Relaxed structures: MnCoF4

One point defect at a time was put into MnCoF4: Co vacancy; Mn-on-Co antisite; F interstitial. The perfect cell has 24 atoms. Its lattice was held, and the atoms relaxed.

A neutral Co vacancy in MnCoF4 (Cmm2), 24-atom cell, spin-polarized, relaxed in PBE (GPAW):
23
Lattice="0 0 -6.5703 6.8484 0 0 0 -6.8512 0" pbc="T T T"
F 0 -4.748 -6.543
F 0 -2.103 -6.543
Mn 0 0 -6.475
F 2.067 -3.426 -4.976
F 4.782 -3.426 -4.976
Co 0 -3.426 -4.926
F 1.23 0 -4.685
F 5.619 0 -4.685
F 0 -4.689 -3.264
Mn 3.424 -3.426 -3.306
F 0 -2.162 -3.264
Mn 0 0 -3.284
F 3.424 -5.406 -3.052
F 3.424 -1.445 -3.052
F 1.256 0 -1.787
F 5.593 0 -1.787
Co 3.424 0 -1.736
Co 0 -3.426 -1.637
F 1.992 -3.426 -1.625
F 4.856 -3.426 -1.625
F 3.424 -5.381 -0.295
F 3.424 -1.47 -0.295
Mn 3.424 -3.426 -0.084
